Relaxed structures: In3Ga2P3As2

In In3Ga2P3As2, every P atom was replaced by N or Sb. Each began in the structure of In3Ga2P3As2, and the atoms and the lattice relaxed within its symmetry.

In3Ga2N3As2 (Imm2), unstable to distortion according to a learned potential, relaxed in PBEsol (Quantum ESPRESSO):
{"group": "Imm2", "cell": {"a": 3.637, "b": 3.758, "c": 26.039}, "sites": [["As", "2a", 0, 0, 0.3368], ["As", "2a", 0, 0, 0.9714], ["Ga", "2b", 0, 0.5, 0.0289], ["Ga", "2b", 0, 0.5, 0.1884], ["In", "2b", 0, 0.5, 0.4024], ["In", "2b", 0, 0.5, 0.61], ["In", "2b", 0, 0.5, 0.7666], ["N", "2a", 0, 0, 0.156], ["N", "2a", 0, 0, 0.5662], ["N", "2a", 0, 0, 0.7232]]}

In3Ga2Sb3As2 (Imm2), relaxed in PBEsol (Quantum ESPRESSO):
{"group": "Imm2", "cell": {"a": 4.368, "b": 4.38, "c": 30.869}, "sites": [["As", "2b", 0, 0.5, 0.1459], ["As", "2b", 0, 0.5, 0.5488], ["Ga", "2a", 0, 0, 0.0067], ["Ga", "2a", 0, 0, 0.7985], ["In", "2a", 0, 0, 0.1941], ["In", "2a", 0, 0, 0.4028], ["In", "2a", 0, 0, 0.5974], ["Sb", "2b", 0, 0.5, 0.3472], ["Sb", "2b", 0, 0.5, 0.7501], ["Sb", "2b", 0, 0.5, 0.9585]]}
